Relaxed structures: Ga2SeS

In Ga2SeS, every Ga atom was replaced by Al or In. Each began in the structure of Ga2SeS, and the atoms and the lattice relaxed within its symmetry.

Ga2SeS (R3m), relaxed in PBE+D3(BJ) (GPAW):
{"group": "R3m", "cell": {"a": 3.696, "c": 23.502}, "sites": [["Ga", "3a", 0, 0, 0.0507], ["Ga", "3a", 0, 0, 0.9463], ["S", "3a", 0, 0, 0.5678], ["Se", "3a", 0, 0, 0.7692]]}

Ga2SeS (R3m), relaxed in PBEsol+D3(BJ) (VASP):
{"group": "R3m", "cell": {"a": 3.623, "c": 22.77}, "sites": [["Ga", "3a", 0, 0, 0.0514], ["Ga", "3a", 0, 0, 0.9454], ["S", "3a", 0, 0, 0.5659], ["Se", "3a", 0, 0, 0.7714]]}

Ga2SeS (R3m), relaxed in r2SCAN+D3(BJ) (VASP):
{"group": "R3m", "cell": {"a": 3.666, "c": 23.697}, "sites": [["Ga", "3a", 0, 0, 0.0497], ["Ga", "3a", 0, 0, 0.9471], ["S", "3a", 0, 0, 0.5703], ["Se", "3a", 0, 0, 0.7668]]}

In2SeS (R3m), relaxed in PBEsol+D3(BJ) (VASP):
{"group": "R3m", "cell": {"a": 3.889, "c": 23.842}, "sites": [["In", "3a", 0, 0, 0.056], ["In", "3a", 0, 0, 0.9406], ["S", "3a", 0, 0, 0.5591], ["Se", "3a", 0, 0, 0.7783]]}

Al2SeS (R3m), held on the lattice of Ga2SeS, relaxed in PBE+D3(BJ) (GPAW):
{"group": "R3m", "cell": {"a": 3.696, "c": 23.502}, "sites": [["Al", "3a", 0, 0, 0.0563], ["Al", "3a", 0, 0, 0.9474], ["S", "3a", 0, 0, 0.4321], ["Se", "3a", 0, 0, 0.2302]]}

Al2SeS (R3m), held on the lattice of Ga2SeS, relaxed in r2SCAN+D3(BJ) (VASP):
{"group": "R3m", "cell": {"a": 3.666, "c": 23.697}, "sites": [["Al", "3a", 0, 0, 0.056], ["Al", "3a", 0, 0, 0.9477], ["S", "3a", 0, 0, 0.4308], ["Se", "3a", 0, 0, 0.2316]]}
